MgCuZn2 (Cmmm)

This crystal was modelled from MgAgZn2 (Cmmm) by replacing Ag by Cu.

The geometry is from r2SCAN (our DFT code, 500 eV cutoff) under symmetry constraints. Values from PBEsol (our DFT code) follow a separate relaxation.

Computing times, on virtual CPUs of a shared AMD EPYC server
Method | k-points | One run
r2SCAN (our DFT code) | 8×8×12 | 43 s on 1 CPU
PBEsol (our DFT code) | 8×8×12 | 27 s on 1 CPU
r2SCAN+D4 (our DFT code) | 8×8×12 | 23 s on 1 CPU
HSE06 (our DFT code) | 7×7×10 | 52 s on 2 CPUs
One run is the wall time to compute the 4-atom cell from scratch, at fixed geometry with those k-points, plus any analysis of its bands, orbitals and charges, which differs between methods.

The cell's proportions changed by 88% as it relaxed. To within 0.02 Å, the relaxed crystal has the higher symmetry P4/mmm. In a test of crystals so near a higher symmetry, about one in twenty had stopped over 1 meV per atom short of its minimum. The plasma energy is the unscreened one, from the bands' slopes on the Fermi surface, which was sampled on a fine grid of its own, and not on the k-mesh. It is not the plasmon's energy, which is shifted by transitions between bands. Among metals that have been measured, Drude fits to optical data mostly come within 10% of such values for simple and noble metals. They are up to about 40% lower for transition metals and their compounds, and lower still for strongly correlated ones. The mean over directions is a root mean square. The product ρλ of resistivity and mean free path follows from the Fermi surface alone, which was sampled on a fine grid of its own, and not on the k-mesh. It assumes one mean free path λ for all electrons, and gives neither ρ nor λ by itself. The smaller it is, the less resistivity a thin film's or wire's surfaces add. As a guide to real films it is rough: among metals that have been measured, fits to resistivity against thickness match it for some, and are larger for most, at times tenfold. The mean over directions is a harmonic one.

Property | Method and value
Formation energy (eV/atom) | r2SCAN gives −0.043, PBEsol gives −0.043
Volume per atom (Å³) | r2SCAN gives 14.53, PBEsol gives 14.37
Drude plasma energy (mean over directions), in eV | r2SCAN gives 9.06, PBEsol gives 9.04
Resistivity times mean free path, ρλ (mean over directions), in 10⁻¹⁶ Ω m² | r2SCAN gives 7.75, PBEsol gives 7.47

It has no band gap in r2SCAN. It has none in HSE06 either. BEEF-vdW in the program VASP disagrees on the volume per atom, giving 15.63 Å³.

At 0 K, the machine-learned potential MACE-MPA-0 finds no imaginary vibration in a supercell of 32 atoms.

Orthorhombic, Cmmm (No. 65), with a = 5.402 Å, b = 5.403 Å, c = 3.983 Å
Mg 2a (0, 0, 0)
Zn 4f (1/4, 1/4, 1/2)
Cu 2b (0, 1/2, 0)